Hexagonal KCdP from first principles

This crystal was modelled from CsCdP (P-6m2) by replacing Cs by K.

HSE06: hybrid DFT (VASP), gave the structure
r2SCAN: meta-GGA DFT (VASP), relaxed for itself
RPA@r2SCAN: random-phase approximation (VASP), at the HSE06 geometry
PET-OMAD-S: machine-learned potential, relaxed for itself

Computing times, on virtual CPUs of a shared Intel Xeon server
Method | k-points | One run
HSE06 (VASP) | 5×5×4 | not given
r2SCAN (VASP) | 8×8×6 | not given
rSCAN (GPAW) | 8×8×6 | 66 s on 2 CPUs
M11 (VASP) | 5×5×3 | not given
RPA@r2SCAN (VASP) | n/a | not given
PET-OMAD-S | n/a | under 1 s on 1 CPU
One run is the wall time to compute the 3-atom cell from scratch, at fixed geometry with those k-points, plus any analysis of its bands, orbitals and charges, which differs between methods. Semilocal runs correct the energies, forces and stresses of HSE06 (VASP) for a coarse k-mesh, and a single run's time leaves them out. The RPA's time for a cell covers about twenty starts of its program, on the primitive cell and several k-meshes, which count as one run.

The formation energy's elemental references include orthorhombic P. The RPA's numerical error is about 5 meV per atom in a crystal with a clear gap and 15 in one without, or at times three times that, so it doesn't resolve smaller differences.

Property | Method and value
Band gap (eV) | HSE06 gives 0.85, r2SCAN gives 0.56
Formation energy (eV/atom) | HSE06 gives −0.379, r2SCAN gives −0.455, RPA@r2SCAN gives −0.402, PET-OMAD-S gives −0.332
Volume per atom (Å³) | HSE06 gives 28.66, r2SCAN gives 28.21, PET-OMAD-S gives 27.64
Bulk modulus (GPa) | PET-OMAD-S gives 31
Harmonic-mean electron mass (m_e) | r2SCAN gives 0.077
Harmonic-mean hole mass (m_e) | r2SCAN gives 0.21

In HSE06 the gap is indirect; the valence edge is mainly P p; the conduction edge is mainly P s and Cd s. M11 typically makes a semiconductor's gap 4.2 eV too wide. The hybrid M11 in the program VASP disagrees on the band gap, giving 4.86 eV. All-electron LDA (VWN) in the program FLEUR disagrees on the band gap, giving 0.00 eV.

At 0 K, PBEsol in the program Quantum ESPRESSO finds no imaginary vibration at the zone centre.

The crystal is hexagonal (P-6m2). Its primitive cell in extended XYZ format, in Å:
3
Lattice="4.3878 0 0 -2.1939 3.7999 0 0 0 5.1573" pbc="T T T"
P 2.194 1.267 2.579
Cd 0 2.533 2.579
K 0 0 0